Crystal record: WReSe4 (Cm)

The starting structure is that of WS2 (R3m), with S replaced by Se and half of the W replaced by Re in one ordered arrangement.

Method
Structure relaxed by PBE+D3(BJ) in our DFT code.

Computing times, on virtual CPUs of a shared Intel Xeon (Granite Rapids) server
Method | k-points | One run
PBE+D3(BJ) (our DFT code) | 12×7×12 | 2.3 min on 4 CPUs
r2SCAN (our DFT code) | 12×7×12 | 2.9 min on 2 CPUs
One run is the wall time to compute the 6-atom cell from scratch, at fixed geometry with those k-points, plus any analysis of its bands, orbitals and charges, which differs between methods.

The density of states is a broadened average over interpolated bands, and can be 20% or more from the value at the Fermi level itself.

Structure
The crystal is monoclinic, Cm (No. 8), with a = 13.009 Å, b = 3.234 Å, c = 5.687 Å, β = 98.9°. Its sites are Se 2a (0.8605, 0, 0.284), 2a (0.1373, 0, 0.384), 2a (0.3742, 0, 0.788), 2a (0.6237, 0, 0.874); W 2a (0.4987, 0, 0.475); Re 2a (0.9995, 0, 0.027).

Properties
Method | Formation energy (eV/atom) | Volume per atom (Å³) | Density of states at E_F (states/eV per atom)
PBE+D3(BJ) | −0.339 | 19.70 | 0.38

It has no band gap in PBE+D3(BJ), and the states at the Fermi level are mainly Re d, Se p and W d. Local-orbital optB88-vdW in the program CP2K disagrees on the volume per atom, giving 21.40 Å³.